Relaxed structures: GaBNP

A uniaxial stress strained GaBNP along [11-20]. Positive strain is tensile. Indices refer to the conventional cell of the ordered crystal (P-6m2). The atoms and the rest of the lattice relaxed, so that the only stress is the imposed one.

GaBNP (P-6m2), +0.8% uniaxial strain along [11-20], relaxed in PBE+D3(BJ) (VASP):
{"group": "Amm2", "cell": {"a": 6.713, "b": 3.225, "c": 5.525}, "sites": [["B", "2a", 0, 0, 0.0006], ["Ga", "2b", 0.5, 0, 0.9992], ["N", "2b", 0.5, 0, 0.334], ["P", "2a", 0, 0, 0.6663]]}

GaBNP (P-6m2), +1.6% uniaxial strain along [11-20], relaxed in PBE+D3(BJ) (VASP):
{"group": "Amm2", "cell": {"a": 6.713, "b": 3.25, "c": 5.509}, "sites": [["B", "2a", 0, 0, 0.0013], ["Ga", "2b", 0.5, 0, 0.9982], ["N", "2b", 0.5, 0, 0.3345], ["P", "2a", 0, 0, 0.6661]]}

GaBNP (P-6m2), +2.4% uniaxial strain along [11-20], relaxed in PBE+D3(BJ) (VASP):
{"group": "Amm2", "cell": {"a": 6.709, "b": 3.276, "c": 5.493}, "sites": [["B", "2a", 0, 0, 0.0027], ["Ga", "2b", 0.5, 0, 0.9964], ["N", "2b", 0.5, 0, 0.3342], ["P", "2a", 0, 0, 0.6666]]}

GaBNP (P-6m2), +2.4% uniaxial strain along [11-20], other dimensions held, relaxed in PBE+D3(BJ) (VASP):
{"group": "Amm2", "cell": {"a": 6.715, "b": 3.276, "c": 5.541}, "sites": [["B", "2a", 0, 0, 0.0018], ["Ga", "2b", 0.5, 0, 0.9976], ["N", "2b", 0.5, 0, 0.3341], ["P", "2a", 0, 0, 0.6665]]}
